Computed properties of Au3PTe4 (I-42m)

This crystal was built from Cu3PTe4 (I-42m; itself made from Li3SbS4 by substitution) by replacing Cu by Au.

The geometry is from r2SCAN (VASP, 500 eV cutoff) under symmetry constraints. Values from PBEsol (VASP) and the machine-learned potential PET-OMat-S follow a separate relaxation.

Computing times, on virtual CPUs of a shared Intel Xeon server
Method | k-points | One run
r2SCAN (VASP) | 9×9×9 | not given
r2SCAN (GPAW) | 9×9×9 | 5.3 min on 8 CPUs
PBEsol (VASP) | 9×9×9 | not given
HSEsol (VASP) | 5×5×5 | not given
PET-OMat-S | n/a | under 1 s on 1 CPU
One run is the wall time to compute the 8-atom cell from scratch, at fixed geometry with those k-points, plus any analysis of its bands, orbitals and charges, which differs between methods.

The formation energy's elemental references include orthorhombic P. The density of states is a broadened average over interpolated bands, and can be 20% or more from the value at the Fermi level itself.

The crystal is tetragonal (I-42m). Its primitive cell in fractional coordinates:
a, b, c = 7.544, 7.544, 7.544 Å; α, β, γ = 131.33°, 131.33°, 71.28°
P 0 0 0
Au 0.5 0.5 0
Au 0.75 0.25 0.5
Au 0.25 0.75 0.5
Te 0.6375 0.1176 0
Te 0.1176 0.6375 0
Te 0.3625 0.3625 0.4801
Te 0.8824 0.8824 0.5199

Property | r2SCAN | PBEsol | PET-OMat-S
Formation energy (eV/atom) | 0.059 | 0.094 | 0.026
Volume per atom (Å³) | 29.62 | 29.02 | 30.46
Density of states at E_F (states/eV per atom) | 0.28 | 0.35 | n/a

It has no band gap in r2SCAN, and the states at the Fermi level are mainly Te p and Au d.

At 0 K, PET-OMat-S finds a vibration that is very soft or unstable. In r2SCAN it is unstable against its elements.